Tetragonal ScRu4Sn3 from first principles

The starting structure is a calculated one from the Alexandria database (agm006058246).

We optimised the atoms and lattice with plane-wave r2SCAN in our DFT code, keeping the symmetry. For comparison we relaxed it with PBEsol (our DFT code) and the machine-learned potential PET-OMat-S.

Computing times, on virtual CPUs of a shared AMD EPYC server
Method | k-points | One run
r2SCAN (our DFT code) | 9×9×9 | 61 s on 2 CPUs
r2SCAN (VASP) | 9×9×9 | not given
PBEsol (our DFT code) | 9×9×9 | 87 s on 1 CPU
r2SCAN (our DFT code, second run) | 9×9×9 | 37 s on 1 CPU
HSE06 (our DFT code) | 9×9×9 | 41 s on 16 CPUs
PET-OMat-S | n/a | under 1 s on 1 CPU
One run is the wall time to compute the 8-atom cell from scratch, at fixed geometry with those k-points, plus any analysis of its bands, orbitals and charges, which differs between methods.

The density of states is a broadened average over interpolated bands, and can be 20% or more from the value at the Fermi level itself.

The crystal is tetragonal (I4/mmm). Its primitive cell in POSCAR format:
ScRu4Sn3
1.0
0 -4.5127 0
-4.5127 0 0
2.2564 -2.2564 -6.3787
Sc Ru Sn
1 4 3
Direct
0 0 0
0.6287 0.8713 0.7426
0.3713 0.1287 0.2574
0.1287 0.3713 0.7426
0.8713 0.6287 0.2574
0.5 0.5 0
0.247 0.753 0.5061
0.753 0.247 0.4939

Property | r2SCAN | PBEsol | PET-OMat-S
Formation energy (eV/atom) | −0.388 | −0.378 | −0.321
Volume per atom (Å³) | 16.24 | 16.01 | 16.65
Bulk modulus (GPa) | n/a | 196 | 172
Density of states at E_F (states/eV per atom) | 0.18 | 0.21 | n/a
Shear modulus (GPa) | n/a | 102 | 86
Debye temperature from elasticity (K) | n/a | 411 | 380
Highest phonon at Γ (cm⁻¹) | n/a | 281 | 272

It has no band gap in r2SCAN, and the states at the Fermi level are mainly Ru d. It has none in HSE06 either.

At 0 K, PBEsol finds no imaginary vibration at the zone centre.